Relaxed structures: Li7Sn2

One point defect at a time was put into Li7Sn2: Sn-on-Li antisite (site 1 of 6); Li-on-Sn antisite (next to 13 Li and 1 Sn); Sn vacancy (next to 14 Li). The perfect cell has 36 atoms. Its lattice was held, and the atoms relaxed.

Li7Sn2 (Cmmm), relaxed in PBEsol (VASP):
{"group": "Cmmm", "cell": {"a": 9.718, "b": 13.673, "c": 4.656}, "sites": [["Li", "2a", 0, 0, 0], ["Li", "2c", 0, 0.5, 0.5], ["Li", "4g", 0.1554, 0.5, 0], ["Li", "4j", 0, 0.1735, 0.5], ["Li", "8p", 0.1848, 0.158, 0], ["Li", "8q", 0.1593, 0.339, 0.5], ["Sn", "4h", 0.1629, 0, 0.5], ["Sn", "4i", 0, 0.3191, 0]]}

A neutral Sn-on-Li antisite (site 1 of 6) in Li7Sn2 (Cmmm), 36-atom cell, relaxed in PBEsol (VASP):
{"group": "Immm", "cell": {"a": 9.311, "b": 9.718, "c": 13.673}, "sites": [["Li", "2b", 0, 0.5, 0.5], ["Li", "4f", 0.2398, 0.5, 0], ["Li", "4g", 0, 0.3441, 0], ["Li", "4h", 0, 0.141, 0.5], ["Li", "8l", 0, 0.1839, 0.1588], ["Li", "8l", 0, 0.314, 0.341], ["Li", "8m", 0.2432, 0, 0.1642], ["Li", "16o", 0.2499, 0.154, 0.335], ["Sn", "2a", 0, 0, 0], ["Sn", "4i", 0, 0, 0.3167], ["Sn", "4j", 0, 0.5, 0.1798], ["Sn", "8n", 0.2357, 0.3167, 0.5]]}

A neutral Li-on-Sn antisite (next to 13 Li and 1 Sn) in Li7Sn2 (Cmmm), 36-atom cell, relaxed in PBEsol (VASP):
{"group": "Imm2", "cell": {"a": 9.311, "b": 13.673, "c": 9.718}, "sites": [["Li", "2a", 0, 0, 0.3887], ["Li", "2a", 0, 0, 0.758], ["Li", "2b", 0, 0.5, 0.2636], ["Li", "4c", 0.2459, 0, 0.9058], ["Li", "4c", 0.246, 0.5, 0.7454], ["Li", "4c", 0.2465, 0.5, 0.0981], ["Li", "4d", 0, 0.1598, 0.5932], ["Li", "4d", 0, 0.1602, 0.9091], ["Li", "4d", 0, 0.1778, 0.2406], ["Li", "4d", 0, 0.3263, 0.7474], ["Li", "4d", 0, 0.3339, 0.4118], ["Li", "4d", 0, 0.3442, 0.0958], ["Li", "8e", 0.2384, 0.3362, 0.9373], ["Li", "8e", 0.249, 0.1542, 0.0676], ["Sn", "2a", 0, 0, 0.0899], ["Sn", "2b", 0, 0.5, 0.5838], ["Sn", "2b", 0, 0.5, 0.9117], ["Sn", "8e", 0.2497, 0.3188, 0.2476]]}

A neutral Sn vacancy (next to 14 Li) in Li7Sn2 (Cmmm), 36-atom cell, relaxed in PBEsol (VASP):
{"group": "Imm2", "cell": {"a": 9.311, "b": 9.718, "c": 13.673}, "sites": [["Li", "2a", 0, 0, 0.5105], ["Li", "2b", 0, 0.5, 0.9912], ["Li", "4c", 0.2322, 0.5, 0.8423], ["Li", "4c", 0.2425, 0.5, 0.4752], ["Li", "4c", 0.2435, 0, 0.6704], ["Li", "4d", 0, 0.151, 0.9998], ["Li", "4d", 0, 0.1854, 0.3538], ["Li", "4d", 0, 0.1916, 0.6597], ["Li", "4d", 0, 0.3067, 0.8456], ["Li", "4d", 0, 0.3322, 0.1535], ["Li", "4d", 0, 0.3508, 0.5076], ["Li", "8e", 0.2439, 0.1466, 0.1593], ["Li", "8e", 0.2499, 0.1667, 0.8301], ["Sn", "2a", 0, 0, 0.8168], ["Sn", "2b", 0, 0.5, 0.3215], ["Sn", "2b", 0, 0.5, 0.6928], ["Sn", "8e", 0.2484, 0.3217, 0.0032]]}
